Computed properties of ScVSiGe (Pmc21)

The starting structure is that of ZrSi (Pnma), with Zr replaced by equal parts of Sc and V and half of the Si replaced by Ge in one ordered arrangement.

Method
PBEsol: plane-wave DFT (GPAW), gave the structure
PET-OMAD-S: machine-learned potential, relaxed for itself

Computing times, on virtual CPUs of a shared server
Method | k-points | One run
PBEsol (GPAW) | 10×7×5 | 2.3 min on 4 CPUs
PET-OMAD-S | n/a | under 1 s on 1 CPU
One run is the wall time to compute the 8-atom cell from scratch, at fixed geometry with those k-points, plus any analysis of its bands, orbitals and charges, which differs between methods.

The density of states is a broadened average over interpolated bands, and can be 20% or more from the value at the Fermi level itself.

Structure
The crystal is orthorhombic (Pmc21). Its primitive cell in POSCAR format:
ScVSiGe
1.0
3.6945 0 0
0 5.0664 0
0 0 6.6673
Si Sc V Ge
2 2 2 2
Direct
0 0.3952 0.0449
0 0.6048 0.5449
0.5 0.6168 0.8231
0.5 0.3832 0.3231
0 0.8702 0.1769
0 0.1298 0.6769
0.5 0.0955 0.9551
0.5 0.9045 0.4551

Properties
Property | Method and value
Formation energy (eV/atom) | PBEsol gives −0.525, PET-OMAD-S gives −0.521
Volume per atom (Å³) | PBEsol gives 15.60, PET-OMAD-S gives 15.51
Bulk modulus (GPa) | PET-OMAD-S gives 128
Density of states at E_F (states/eV per atom) | PBEsol gives 0.40

It has no band gap in PBEsol, and the states at the Fermi level are mainly V d.

Stability
At 0 K, PET-OMAD-S finds no imaginary vibration in a supercell of 64 atoms.